Relaxed structures: CoNi3Si8

The amount of Al in CoNi3Si8 was varied, by putting it in place of one Si atom in cells of 24 and 12 atoms. In each cell the atoms and the lattice relaxed.

CoNi3Si8 (Pm-3m), relaxed in SCAN (VASP):
{"group": "Pm-3m", "cell": {"a": 5.344}, "sites": [["Co", "1a", 0, 0, 0], ["Ni", "3c", 0, 0.5, 0.5], ["Si", "8g", 0.2482, 0.2482, 0.2482]]}

CoNi3Si8 (Pm-3m), relaxed in LDA (CP2K):
{"group": "Pm-3m", "cell": {"a": 5.307}, "sites": [["Co", "1a", 0, 0, 0], ["Ni", "3c", 0, 0.5, 0.5], ["Si", "8g", 0.2483, 0.2483, 0.2483]]}

Al substituting for Si in CoNi3Si8 (Pm-3m), 6.25% Al, relaxed in PBEsol (VASP):
{"group": "R3m", "cell": {"a": 7.582, "c": 18.584}, "sites": [["Al", "3a", 0, 0, 0.8756], ["Co", "3a", 0, 0, 0.0026], ["Co", "3a", 0, 0, 0.4998], ["Ni", "9b", 0.0003, 0.5001, 0], ["Ni", "9b", 0.1696, 0.3392, 0.8326], ["Si", "3a", 0, 0, 0.1241], ["Si", "3a", 0, 0, 0.3761], ["Si", "3a", 0, 0, 0.6238], ["Si", "9b", 0.0014, 0.5007, 0.1256], ["Si", "9b", 0.0045, 0.5022, 0.6251], ["Si", "9b", 0.1678, 0.3356, 0.2079], ["Si", "9b", 0.1683, 0.3366, 0.7082]]}

Al substituting for Si in CoNi3Si8 (Pm-3m), 6.25% Al, relaxed in LDA (CP2K):
{"group": "R3m", "cell": {"a": 7.514, "c": 18.4}, "sites": [["Al", "3a", 0, 0, 0.8755], ["Co", "3a", 0, 0, 0.0026], ["Co", "3a", 0, 0, 0.4998], ["Ni", "9b", 0.0002, 0.5001, 0.9999], ["Ni", "9b", 0.1694, 0.3388, 0.8327], ["Si", "3a", 0, 0, 0.1243], ["Si", "3a", 0, 0, 0.3759], ["Si", "3a", 0, 0, 0.6239], ["Si", "9b", 0.001, 0.5005, 0.1257], ["Si", "9b", 0.0046, 0.5023, 0.6251], ["Si", "9b", 0.1677, 0.3354, 0.2078], ["Si", "9b", 0.1682, 0.3364, 0.7082]]}

Al substituting for Si in CoNi3Si8 (Pm-3m), 12.5% Al, relaxed in PBEsol (VASP):
{"group": "R3m", "cell": {"a": 7.601, "c": 9.314}, "sites": [["Al", "3a", 0, 0, 0.2487], ["Co", "3a", 0, 0, 0.9946], ["Ni", "9b", 0.1696, 0.3391, 0.335], ["Si", "3a", 0, 0, 0.7519], ["Si", "9b", 0.0032, 0.5016, 0.7492], ["Si", "9b", 0.1681, 0.3361, 0.5841]]}

Al substituting for Si in CoNi3Si8 (Pm-3m), 12.5% Al, relaxed in SCAN (VASP):
{"group": "R3m", "cell": {"a": 7.581, "c": 9.297}, "sites": [["Al", "3a", 0, 0, 0.2485], ["Co", "3a", 0, 0, 0.9947], ["Ni", "9b", 0.1693, 0.3387, 0.335], ["Si", "3a", 0, 0, 0.752], ["Si", "9b", 0.0031, 0.5016, 0.7493], ["Si", "9b", 0.168, 0.336, 0.584]]}

Al substituting for Si in CoNi3Si8 (Pm-3m), 12.5% Al, relaxed in LDA (CP2K):
{"group": "R3m", "cell": {"a": 7.529, "c": 9.227}, "sites": [["Al", "3a", 0, 0, 0.249], ["Co", "3a", 0, 0, 0.9947], ["Ni", "9b", 0.1694, 0.3388, 0.3349], ["Si", "3a", 0, 0, 0.7517], ["Si", "9b", 0.003, 0.5015, 0.7493], ["Si", "9b", 0.1679, 0.3358, 0.584]]}
